Computed properties of Mn2IrCo2PdGa2 (Fmm2)

This crystal was built from Mn2IrCo2PdGa2 (P-4m2) by rearranging the Mn and Ga atoms into a pattern of space group Fmm2.

Structure relaxed by r2SCAN in the program VASP. Relaxed separately: PBEsol (VASP) and the machine-learned potential MACE-MPA-0.

Computing times, on virtual CPUs of a shared Intel Xeon server
Method | k-points | One run
r2SCAN (VASP) | 6×6×6 | not given
r2SCAN (GPAW) | 6×6×6 | 59 min on 8 CPUs
PBEsol (VASP) | 6×6×6 | not given
MACE-MPA-0 | n/a | under 1 s on 1 CPU
PBEsol+DMFT (w2dynamics) | 6×6×6 | not given
One run is the wall time to compute the 16-atom cell from scratch, at fixed geometry with those k-points, plus any analysis of its bands, orbitals and charges, which differs between methods. DMFT's k-points and times are for primitive cells, which can have fewer atoms, and one run covers its bands and all the iterations of its loop.

r2SCAN tends to overstate a metal's moments. The formation energy's elemental references include antiferromagnetic fcc Mn. The spins were started parallel, and another order may lie lower.

{"space_group": "Fmm2 (No. 42)", "abc_angstrom": [8.447, 8.471, 11.847], "angles": [90, 90, 90], "sites": [["Mn", "8b", 0.25, 0.25, 0.1267], ["Mn", "4a", 0, 0, 0.8761], ["Ga", "4a", 0, 0, 0.3687], ["Co", "8d", 0.2485, 0, 0.2512], ["Co", "8c", 0, 0.2444, 0.4975], ["Ga", "8b", 0.25, 0.25, 0.374], ["Mn", "4a", 0, 0, 0.1233], ["Ga", "4a", 0, 0, 0.6325], ["Pd", "8d", 0.2437, 0, 0.4986], ["Ir", "8c", 0, 0.2484, 0.2517]]}

Property | Method and value
Formation energy (eV/atom) | r2SCAN gives −0.396, PBEsol gives −0.245, MACE-MPA-0 gives −0.265
Spin moment per atom (μB) | r2SCAN gives 1.27, PBEsol gives 1.14
Volume per atom (Å³) | r2SCAN gives 13.25, PBEsol gives 12.74, MACE-MPA-0 gives 13.37
Bulk modulus (GPa) | MACE-MPA-0 gives 182

It has no band gap in r2SCAN. Dynamical mean-field theory (PBEsol+DMFT in w2dynamics; U = 7.3 eV and J = 0.88 eV on Co d; U = 6 eV and J = 0.76 eV on Mn d; U = 5.1 eV and J = 0.7 eV on Pd d) describes the paramagnet at 600 K. Such results depend on U and J. The paramagnet is a bad metal, in which d electrons of Mn scatter too strongly to form quasiparticles, so it has no mass enhancement. It has unscreened d moments of up to 3.8 μB.

At 0 K, MACE-MPA-0 finds no imaginary vibration in a supercell of 64 atoms. In r2SCAN another ordering, of space group P-4m2, lies 39 meV/atom lower.